Crystal record: La6Bi3PSe2 (C2/m)

This crystal was modelled from La6As3PSe2 (C2/m) by replacing As by Bi.

How was it computed?
The geometry is from r2SCAN (500 eV cutoff) under symmetry constraints. Values from the hybrid HSE06 and PBEsol follow a separate relaxation.

Computing times, on virtual CPUs of a shared AMD EPYC server
Method | k-points | One run
r2SCAN | 8×4×8 | 2.4 min on 2 CPUs
PBEsol | 8×4×8 | 96 s on 2 CPUs
r2SCAN+SOC | 8×4×8 | 2.7 min on 12 CPUs
HSE06 | 8×4×8 | 2.1 min on 16 CPUs
One run is the wall time to compute the 12-atom cell from scratch, at fixed geometry with those k-points, plus any analysis of its bands, orbitals and charges, which differs between methods.

The formation energy's elemental references include orthorhombic P. HSE06 tends to make a metal's bands too wide and its moments too large, so a GGA is often nearer to measurement. The density of states is a broadened average over interpolated bands, and can be 20% or more from the value at the Fermi level itself.

Where are the atoms?
data_La6Bi3PSe2
_symmetry_space_group_name_H-M 'C2/m'
_symmetry_Int_Tables_number 12
_cell_length_a 19.656
_cell_length_b 4.506
_cell_length_c 9.03
_cell_angle_alpha 90
_cell_angle_beta 103.25
_cell_angle_gamma 90
loop_
_atom_site_label
_atom_site_fract_x
_atom_site_fract_y
_atom_site_fract_z
P1 0 0 0.5
Bi1 0 0 0
Bi2 0.3307 0 0.6667
Se1 0.3335 0 0.166
La1 0.1687 0 0.0761
La2 0.158 0 0.5865
La3 0.4985 0 0.269

What does the calculation predict?
Formation energy (eV/atom): r2SCAN gives −1.702, HSE06 gives −1.681, PBEsol gives −1.455
Volume per atom (Å³): r2SCAN gives 32.44, HSE06 gives 32.02, PBEsol gives 31.00
Bulk modulus (GPa): r2SCAN gives 60, PBEsol gives 63
Density of states within 0.4 eV of E_F (states/eV per atom): r2SCAN gives 0.38, HSE06 gives 0.31, PBEsol gives 0.40
Shear modulus (GPa): r2SCAN gives 34, PBEsol gives 34
Debye temperature from elasticity (K): r2SCAN gives 229, PBEsol gives 226

It has no band gap in r2SCAN. It has none in HSE06 either.

What is known of its stability?
At 0 K, PBEsol finds no imaginary vibration at the zone centre.